Relaxed structures: MoNi2Al

Films of MoNi2Al with (110) faces were cut to different thicknesses. Each has the bulk's composition, and bare surfaces. The in-plane lattice was held at the bulk's, and all atoms relaxed.

MoNi2Al (P4/mmm), relaxed in WC (SIESTA):
{"group": "P4/mmm", "cell": {"a": 2.681, "c": 6.825}, "sites": [["Al", "1d", 0.5, 0.5, 0.5], ["Mo", "1c", 0.5, 0.5, 0], ["Ni", "2g", 0, 0, 0.2688]]}

The (110) surface of MoNi2Al (P4/mmm), 3.8 Å film, relaxed in r2SCAN (VASP):
8
Lattice="6.8168 0 0 0 3.794 0 0 0 14.8893" pbc="T T F"
Al 3.408 0 6.221
Mo 0 0 6.682
Ni 2.005 1.897 6.668
Ni 4.811 1.897 6.668
Ni 2.005 0 8.222
Ni 4.811 0 8.222
Mo 0 1.897 8.208
Al 3.408 1.897 8.669

The (110) surface of MoNi2Al (P4/mmm), 3.8 Å film, relaxed in PBEsol (Quantum ESPRESSO):
8
Lattice="6.8226 0 0 0 3.7758 0 0 0 14.8893" pbc="T T F"
Al 3.411 0 6.216
Mo 0 0 6.683
Ni 1.987 1.888 6.673
Ni 4.835 1.888 6.673
Ni 1.987 0 8.216
Ni 4.835 0 8.216
Mo 0 1.888 8.207
Al 3.411 1.888 8.673

The (110) surface of MoNi2Al (P4/mmm), 3.8 Å film, relaxed in WC (SIESTA):
8
Lattice="6.8247 0 0 0 3.7921 0 0 0 14.8893" pbc="T T F"
Al 3.412 0 6.183
Mo 0 0 6.674
Ni 1.989 1.896 6.675
Ni 4.836 1.896 6.675
Ni 1.989 0 8.214
Ni 4.836 0 8.214
Mo 0 1.896 8.215
Al 3.412 1.896 8.706

The (110) surface of MoNi2Al (P4/mmm), 5.7 Å film, relaxed in r2SCAN (VASP):
12
Lattice="6.8168 0 0 0 3.794 0 0 0 16.7787" pbc="T T F"
Al 3.408 0 6.276
Ni 1.889 1.897 6.609
Ni 4.928 1.897 6.609
Mo 0 0 6.673
Ni 1.878 0 8.389
Ni 4.939 0 8.389
Mo 0 1.897 8.389
Al 3.408 1.897 8.389
Mo 0 0 10.106
Ni 1.889 1.897 10.17
Ni 4.928 1.897 10.17
Al 3.408 0 10.502

The (110) surface of MoNi2Al (P4/mmm), 5.7 Å film, relaxed in PBEsol (Quantum ESPRESSO):
12
Lattice="6.8226 0 0 0 3.7758 0 0 0 16.7787" pbc="T T F"
Al 3.411 0 6.269
Ni 1.871 1.888 6.617
Ni 4.951 1.888 6.617
Mo 0 0 6.677
Ni 1.852 0 8.389
Ni 4.97 0 8.389
Mo 0 1.888 8.389
Al 3.411 1.888 8.389
Mo 0 0 10.102
Ni 1.871 1.888 10.162
Ni 4.951 1.888 10.162
Al 3.411 0 10.509

The (110) surface of MoNi2Al (P4/mmm), 5.7 Å film, relaxed in WC (SIESTA):
12
Lattice="6.8247 0 0 0 3.7921 0 0 0 16.7787" pbc="T T F"
Al 3.412 0 6.256
Mo 0 0 6.646
Ni 1.861 1.896 6.613
Ni 4.963 1.896 6.613
Ni 1.838 0 8.389
Ni 4.987 0 8.389
Mo 0 1.896 8.389
Al 3.412 1.896 8.389
Mo 0 0 10.133
Ni 1.861 1.896 10.166
Ni 4.963 1.896 10.166
Al 3.412 0 10.522

The (110) surface of MoNi2Al (P4/mmm), 7.6 Å film, relaxed in r2SCAN (VASP):
16
Lattice="6.8168 0 0 0 3.794 0 0 0 18.668" pbc="T T F"
Al 3.408 0 6.254
Mo 0 0 6.638
Ni 1.919 1.897 6.605
Ni 4.898 1.897 6.605
Mo 0 1.897 8.293
Ni 1.886 0 8.379
Ni 4.931 0 8.379
Al 3.408 1.897 8.377
Al 3.408 0 10.291
Ni 1.886 1.897 10.289
Ni 4.931 1.897 10.289
Mo 0 0 10.375
Mo 0 1.897 12.03
Ni 1.919 0 12.063
Ni 4.898 0 12.063
Al 3.408 1.897 12.414

The (110) surface of MoNi2Al (P4/mmm), 7.6 Å film, relaxed in PBEsol (Quantum ESPRESSO):
16
Lattice="6.8226 0 0 0 3.7758 0 0 0 18.668" pbc="T T F"
Al 3.411 0 6.252
Mo 0 0 6.648
Ni 1.899 1.888 6.621
Ni 4.923 1.888 6.621
Mo 0 1.888 8.305
Ni 1.862 0 8.387
Ni 4.96 0 8.387
Al 3.411 1.888 8.379
Al 3.411 0 10.289
Ni 1.862 1.888 10.281
Ni 4.96 1.888 10.281
Mo 0 0 10.363
Ni 1.899 0 12.047
Ni 4.923 0 12.047
Mo 0 1.888 12.02
Al 3.411 1.888 12.416

The (110) surface of MoNi2Al (P4/mmm), 7.6 Å film, relaxed in WC (SIESTA):
16
Lattice="6.8247 0 0 0 3.7921 0 0 0 18.668" pbc="T T F"
Al 3.412 0 6.238
Mo 0 0 6.628
Ni 1.892 1.896 6.61
Ni 4.933 1.896 6.61
Mo 0 1.896 8.305
Ni 1.849 0 8.388
Ni 4.975 0 8.388
Al 3.412 1.896 8.377
Al 3.412 0 10.291
Ni 1.849 1.896 10.28
Ni 4.975 1.896 10.28
Mo 0 0 10.363
Mo 0 1.896 12.04
Ni 1.892 0 12.058
Ni 4.933 0 12.058
Al 3.412 1.896 12.43
